Relaxed structures: Mn2Co3Si

In Mn2Co3Si, one Si atom in 6 was replaced by Ga or Ge. All runs used one cell of 36 atoms, in which the atoms and the lattice relaxed.

Ga substituting for Si in Mn2Co3Si (Cmmm), 1 in 6, spin-polarized, relaxed in r2SCAN:
36
Lattice="-3.9823 0 5.632 1.991 -6.0028 5.6319 1.991 6.0028 5.6319" pbc="T T T"
Mn -0.001 0.004 2.818
Co -0.045 -2.044 4.177
Co -1.995 -0.001 4.199
Co 0.003 2.042 4.159
Mn -1.998 -1.998 5.646
Mn 0 -0.001 5.632
Mn 1.989 2.004 5.64
Mn 1.99 5.999 5.638
Co -1.992 0.045 7.044
Co 1.995 -3.961 7.102
Co 0.045 -2.044 7.087
Co 1.994 -0.001 7.065
Co -0.003 2.042 7.105
Co 1.944 3.961 7.092
Si 0.001 -4.066 8.446
Ga -1.991 -1.93 8.448
Si 2.003 -1.938 8.444
Mn 0.001 0.004 8.446
Si -1.991 1.947 8.448
Si 1.99 1.936 8.449
Si -0.012 4.064 8.452
Co -1.991 -4.005 9.807
Co 0.047 -2.042 9.804
Co 1.993 -0.003 9.83
Co -0.004 2.042 9.794
Co -1.993 3.96 9.793
Co -1.99 0.045 9.852
Mn 0.002 -3.998 11.256
Mn -1.985 -1.998 11.25
Mn 1.991 -1.999 11.264
Mn 0.001 -0.004 11.258
Mn 1.991 1.996 11.264
Co 0.001 -2.043 12.735
Co 1.988 -0.003 12.698
Co -0.001 1.998 12.721
Mn 0 -0.01 14.08

Ga substituting for Si in Mn2Co3Si (Cmmm), 1 in 6, spin-polarized, relaxed in PBEsol:
36
Lattice="-3.9568 0 5.5658 1.9782 -5.9671 5.5657 1.9782 5.9671 5.5657" pbc="T T T"
Mn 0.001 0.001 2.785
Co -0.046 -2.027 4.146
Co 0.002 2.027 4.123
Co -1.98 0.001 4.164
Mn -1.985 -1.987 5.582
Mn 0 0 5.566
Mn 1.976 1.993 5.573
Mn 0 3.979 5.566
Mn 1.977 5.962 5.571
Co -1.979 0.044 6.943
Co 1.982 -3.942 7.006
Co 0.045 -2.027 6.985
Co 1.98 0.001 6.967
Co -0.003 2.027 7.009
Co 1.931 3.943 6.99
Si -0.003 -4.042 8.346
Ga -1.979 -1.919 8.349
Si 1.988 -1.921 8.344
Mn -0.001 0.001 8.347
Si -1.979 1.928 8.349
Si 1.981 1.926 8.351
Si -0.01 4.046 8.353
Co -1.978 -3.989 9.712
Co 0.047 -2.024 9.708
Co 1.979 -0.002 9.73
Co -0.004 2.025 9.691
Co -1.98 3.939 9.69
Co -1.978 0.044 9.754
Mn 0.002 -3.974 11.124
Mn -1.972 -1.987 11.115
Mn 0.001 -0.005 11.126
Mn 1.978 1.985 11.131
Co 1.977 -0.002 12.533
Co 0.001 -2.028 12.573
Co -0.001 1.979 12.551
Mn 0 -0.01 13.914

Ge substituting for Si in Mn2Co3Si (Cmmm), 1 in 6, spin-polarized, relaxed in r2SCAN:
36
Lattice="-3.9824 0 5.6358 1.9912 -6.0055 5.6357 1.9912 6.0055 5.6357" pbc="T T T"
Mn -0.007 0.008 2.819
Co -0.028 -2.046 4.171
Co -1.995 -0.002 4.201
Co 0.003 2.045 4.161
Mn 0 0.002 5.636
Mn 1.99 2.003 5.641
Mn 1.989 6.004 5.637
Co 1.995 -3.963 7.109
Co 0.028 -2.046 7.1
Co -1.992 0.033 7.057
Co 1.994 -0.002 7.07
Co -0.003 2.045 7.11
Co 1.962 3.961 7.104
Si 0.013 -4.08 8.453
Ge -1.991 -1.927 8.454
Si 2 -1.942 8.452
Mn 0.007 0.008 8.452
Si 1.978 1.925 8.454
Si -1.991 1.95 8.454
Si -0.009 4.064 8.455
Co -1.991 -3.987 9.802
Co 0.029 -2.044 9.804
Co 1.993 -0.005 9.836
Co -0.004 2.043 9.799
Co -1.993 3.962 9.798
Co -1.99 0.033 9.851
Mn 0.001 -4.003 11.266
Mn -1.987 -1.999 11.272
Mn 1.991 -2 11.271
Mn 0.002 -0.001 11.27
Mn 1.991 1.995 11.271
Mn -0.004 4.006 11.271
Co 0.002 -2.044 12.745
Co 1.989 -0.005 12.707
Co 0 2.018 12.741
Mn 0 -0.007 14.089

Ge substituting for Si in Mn2Co3Si (Cmmm), 1 in 6, spin-polarized, relaxed in PBEsol:
36
Lattice="-3.9578 0 5.5724 1.9789 -5.9721 5.5724 1.9789 5.9721 5.5724" pbc="T T T"
Mn -0.006 0.007 2.788
Co -0.028 -2.031 4.139
Co 0.003 2.03 4.127
Co -1.982 -0.002 4.17
Mn 0 0.003 5.572
Mn 1.977 1.993 5.579
Mn 0 3.982 5.572
Mn 1.977 5.97 5.574
Co 1.983 -3.944 7.016
Co 0.028 -2.031 7.006
Co -1.98 0.034 6.96
Co 1.982 -0.002 6.975
Co -0.003 2.03 7.018
Co 1.949 3.943 7.01
Si 0.011 -4.061 8.357
Ge -1.979 -1.913 8.359
Si 1.987 -1.924 8.356
Mn 0.006 0.007 8.357
Si -1.979 1.932 8.359
Si 1.968 1.911 8.36
Si -0.008 4.048 8.361
Co -1.979 -3.97 9.707
Co 0.03 -2.029 9.707
Co 1.98 -0.005 9.741
Co -0.004 2.028 9.701
Co -1.981 3.943 9.7
Co -1.978 0.034 9.757
Mn 0.002 -3.979 11.139
Mn -1.974 -1.989 11.143
Mn 0.002 -0.002 11.144
Mn 1.979 1.985 11.145
Mn -0.005 3.983 11.146
Co 1.977 -0.005 12.548
Co 0.002 -2.029 12.59
Co 0 2.002 12.583
Mn 0 -0.007 13.931
